Relaxed structures: As

In pure As, one As atom in 24 was replaced by Si, Zn or Ge. All runs used one cell of 24 atoms, in which the atoms and the lattice relaxed.

Si substituting for As in As (Cmce), 1 in 24, relaxed in PBE+D3(BJ):
24
Lattice="0 0.0546 -8.4876 5.5641 -5.4775 4.2779 -5.5641 -5.4229 -4.2097" pbc="T T T"
As -3.709 -6.668 -10.8
As -3.709 -4.217 -10.369
As -1.865 -4.077 -8.679
As -1.869 -6.529 -8.248
As -0.035 -1.153 -8.217
As 0.068 -6.757 -6.701
As -3.709 -6.67 -6.553
As 0.014 -4.327 -6.118
As -3.709 -4.234 -6.057
As 0.011 -9.555 -4.401
As -1.824 -4.186 -4.412
As 1.855 -4.17 -4.443
As 0.014 -1.106 -4.039
As -1.819 -6.63 -3.939
As 1.855 -6.617 -3.931
As 0.058 -6.713 -2.209
As 3.652 -6.713 -2.209
As -0.001 -4.251 -1.85
As 3.71 -4.251 -1.85
As 1.855 -4.039 -0.19
As -0.031 -9.664 -0.135
Si 1.855 -6.429 0.162
As 3.641 -6.811 1.786
As 3.695 -4.381 2.369

Zn substituting for As in As (Cmce), 1 in 24, relaxed in PBE+D3(BJ):
24
Lattice="0 0.075 -8.5841 5.5904 -5.4586 4.3395 -5.5904 -5.3837 -4.2447" pbc="T T T"
As -3.727 -6.634 -10.9
As -3.727 -4.193 -10.458
As -1.856 -4.057 -8.782
As -1.877 -6.509 -8.328
As -0.002 -1.153 -8.335
As -3.727 -6.568 -6.678
As -0.091 -6.712 -6.641
As -0.026 -4.269 -6.169
As -3.727 -4.149 -6.109
As 1.863 -4.119 -4.527
As -0.007 -9.515 -4.442
As -1.857 -4.15 -4.442
As 0.013 -1.125 -4.084
As -1.862 -6.612 -3.996
As 1.863 -6.545 -4.022
As 0.031 -6.612 -2.321
As 3.696 -6.612 -2.321
As -0.012 -4.168 -1.899
As 3.739 -4.168 -1.899
As 1.863 -4.14 -0.302
As -0.006 -9.609 -0.102
Zn 1.863 -6.457 0.526
As 3.818 -6.787 1.944
As 3.753 -4.344 2.415

Ge substituting for As in As (Cmce), 1 in 24, relaxed in PBE+D3(BJ):
24
Lattice="0 0.0546 -8.5215 5.5795 -5.4801 4.2951 -5.5795 -5.4255 -4.2265" pbc="T T T"
As -3.72 -6.666 -10.853
As -3.72 -4.224 -10.397
As -1.861 -4.092 -8.718
As -1.87 -6.541 -8.254
As -0.012 -1.13 -8.28
As -3.72 -6.662 -6.582
As 0.005 -6.748 -6.638
As 0.007 -4.314 -6.134
As -3.72 -4.223 -6.086
As 1.86 -4.159 -4.463
As 0.001 -9.572 -4.423
As -1.842 -4.157 -4.435
As -1.848 -6.61 -3.985
As 1.86 -6.606 -3.976
As 0.011 -1.116 -4.028
As 0.026 -6.723 -2.287
As 3.694 -6.723 -2.287
As 0.001 -4.268 -1.86
As 3.718 -4.268 -1.86
As 1.86 -4.052 -0.206
As -0.018 -9.637 -0.14
Ge 1.86 -6.55 0.184
As 3.714 -6.803 1.883
As 3.713 -4.368 2.387
